Crystal record: Al3B2P4Sb (R3m)

Al3B2P4Sb was built from Ga3B2As4Sb (R3m; itself made from GaAs by substitution) by replacing Ga by Al, then replacing As by P.

Method
Structure relaxed by r2SCAN in a DFT program. Relaxed separately: PBEsol and the machine-learned potential MACE-MPA-0.

Computing times, on virtual CPUs of a shared AMD EPYC server
Method | k-points | One run
r2SCAN | 10×10×10 | 2.7 min on 1 CPU
PBEsol | 10×10×10 | 85 s on 1 CPU
r2SCAN (second run) | 10×10×10 | 2 min on 1 CPU
HSE06 | 10×10×10 | 88 s on 16 CPUs
MACE-MPA-0 | n/a | under 1 s on 1 CPU
One run is the wall time to compute the 10-atom cell from scratch, at fixed geometry with those k-points, plus any analysis of its bands, orbitals and charges, which differs between methods.

The formation energy's elemental references include orthorhombic P. The density of states is a broadened average over interpolated bands, and can be 20% or more from the value at the Fermi level itself.

Structure
The crystal is trigonal (R3m). Its primitive cell in POSCAR format:
Al3B2P4Sb
1.0
1.84 3.187 0
-1.84 3.187 0
0 -2.1247 15.596
B Al P Sb
2 3 4 1
Direct
0.0062 0.0062 0.0185
0.394 0.394 0.182
0.6117 0.6117 0.835
0.1929 0.1929 0.5787
0.7906 0.7906 0.3717
0.9638 0.9638 0.8914
0.1432 0.1432 0.4296
0.74 0.74 0.2201
0.3523 0.3523 0.0569
0.5553 0.5553 0.666

Properties
Property | Method and value
Formation energy (eV/atom) | r2SCAN gives −0.153, PBEsol gives −0.072, MACE-MPA-0 gives −0.091
Volume per atom (Å³) | r2SCAN gives 18.29, PBEsol gives 17.65, MACE-MPA-0 gives 18.11
Bulk modulus (GPa) | MACE-MPA-0 gives 81
Density of states at E_F (states/eV per atom) | r2SCAN gives 0.13, PBEsol gives 0.18
Highest phonon at Γ (cm⁻¹) | r2SCAN gives 739, PBEsol gives 726, MACE-MPA-0 gives 561

It has no band gap in r2SCAN. It has none in HSE06 either.

Stability
At 0 K, r2SCAN finds no imaginary vibration at the zone centre, though PBEsol finds a vibration that is very soft or unstable.